Relaxed structures: SiC

Biaxial strain was applied to SiC in the (11-20) plane. Positive strain is tensile. The atoms and the rest of the lattice relaxed, so that the only stress is the imposed one.

SiC (P63mc), relaxed in r2SCAN+rVV10 (VASP):
{"group": "P6_3mc", "cell": {"a": 3.072, "c": 5.043}, "sites": [["C", "2b", "1/3", "2/3", 0.3804], ["Si", "2b", "1/3", "2/3", 0.0046]]}

SiC (P63mc), -1.5% biaxial strain in the (11-20) plane, relaxed in r2SCAN (VASP):
{"group": "Cmc2_1", "cell": {"a": 3.089, "b": 5.245, "c": 4.971}, "sites": [["C", "4a", 0, 0.3315, 0.6191], ["Si", "4a", 0, 0.3332, 0.9959]]}

SiC (P63mc), -1.5% biaxial strain in the (11-20) plane, relaxed in PBEsol (GPAW):
{"group": "Cmc2_1", "cell": {"a": 3.099, "b": 5.257, "c": 4.981}, "sites": [["C", "4a", 0, 0.3313, 0.619], ["Si", "4a", 0, 0.3331, 0.996]]}

SiC (P63mc), -1.5% biaxial strain in the (11-20) plane, relaxed in r2SCAN+rVV10 (VASP):
{"group": "Cmc2_1", "cell": {"a": 3.087, "b": 5.241, "c": 4.968}, "sites": [["C", "4a", 0, 0.3315, 0.6191], ["Si", "4a", 0, 0.3332, 0.9959]]}

SiC (P63mc), -0.75% biaxial strain in the (11-20) plane, relaxed in r2SCAN (VASP):
{"group": "Cmc2_1", "cell": {"a": 3.081, "b": 5.285, "c": 5.009}, "sites": [["C", "4a", 0, 0.3325, 0.6194], ["Si", "4a", 0, 0.3333, 0.9956]]}

SiC (P63mc), -0.75% biaxial strain in the (11-20) plane, relaxed in PBEsol (GPAW):
{"group": "Cmc2_1", "cell": {"a": 3.09, "b": 5.297, "c": 5.019}, "sites": [["C", "4a", 0, 0.3324, 0.6193], ["Si", "4a", 0, 0.3332, 0.9957]]}

SiC (P63mc), -0.75% biaxial strain in the (11-20) plane, relaxed in r2SCAN+rVV10 (VASP):
{"group": "Cmc2_1", "cell": {"a": 3.079, "b": 5.28, "c": 5.005}, "sites": [["C", "4a", 0, 0.3325, 0.6194], ["Si", "4a", 0, 0.3333, 0.9956]]}

SiC (P63mc), +0.75% biaxial strain in the (11-20) plane, relaxed in r2SCAN (VASP):
{"group": "Cmc2_1", "cell": {"a": 3.068, "b": 5.365, "c": 5.085}, "sites": [["C", "4a", 0, 0.3341, 0.1198], ["Si", "4a", 0, 0.3334, 0.4952]]}

SiC (P63mc), +0.75% biaxial strain in the (11-20) plane, relaxed in PBEsol (GPAW):
{"group": "Cmc2_1", "cell": {"a": 3.074, "b": 5.377, "c": 5.095}, "sites": [["C", "4a", 0, 0.3341, 0.1199], ["Si", "4a", 0, 0.3334, 0.4951]]}

SiC (P63mc), +0.75% biaxial strain in the (11-20) plane, relaxed in r2SCAN+rVV10 (VASP):
{"group": "Cmc2_1", "cell": {"a": 3.065, "b": 5.36, "c": 5.081}, "sites": [["C", "4a", 0, 0.3341, 0.1198], ["Si", "4a", 0, 0.3334, 0.4952]]}

SiC (P63mc), +1.5% biaxial strain in the (11-20) plane, relaxed in r2SCAN (VASP):
{"group": "Cmc2_1", "cell": {"a": 3.063, "b": 5.405, "c": 5.123}, "sites": [["C", "4a", 0, 0.3347, 0.12], ["Si", "4a", 0, 0.3334, 0.495]]}

SiC (P63mc), +1.5% biaxial strain in the (11-20) plane, relaxed in PBEsol (GPAW):
{"group": "Cmc2_1", "cell": {"a": 3.067, "b": 5.417, "c": 5.133}, "sites": [["C", "4a", 0, 0.3349, 0.1201], ["Si", "4a", 0, 0.3335, 0.4949]]}

SiC (P63mc), +1.5% biaxial strain in the (11-20) plane, relaxed in r2SCAN+rVV10 (VASP):
{"group": "Cmc2_1", "cell": {"a": 3.06, "b": 5.4, "c": 5.119}, "sites": [["C", "4a", 0, 0.3347, 0.12], ["Si", "4a", 0, 0.3334, 0.495]]}

SiC (P63mc), +1.5% biaxial strain in the (11-20) plane, other dimensions held, relaxed in r2SCAN (VASP):
{"group": "Cmc2_1", "cell": {"a": 3.074, "b": 5.405, "c": 5.123}, "sites": [["C", "4a", 0, 0.3344, 0.1199], ["Si", "4a", 0, 0.3334, 0.4951]]}

SiC (P63mc), +1.5% biaxial strain in the (11-20) plane, other dimensions held, relaxed in PBEsol (GPAW):
{"group": "Cmc2_1", "cell": {"a": 3.081, "b": 5.417, "c": 5.133}, "sites": [["C", "4a", 0, 0.3345, 0.1199], ["Si", "4a", 0, 0.3335, 0.4951]]}

SiC (P63mc), +1.5% biaxial strain in the (11-20) plane, other dimensions held, relaxed in r2SCAN+rVV10 (VASP):
{"group": "Cmc2_1", "cell": {"a": 3.072, "b": 5.4, "c": 5.119}, "sites": [["C", "4a", 0, 0.3344, 0.1199], ["Si", "4a", 0, 0.3334, 0.4951]]}
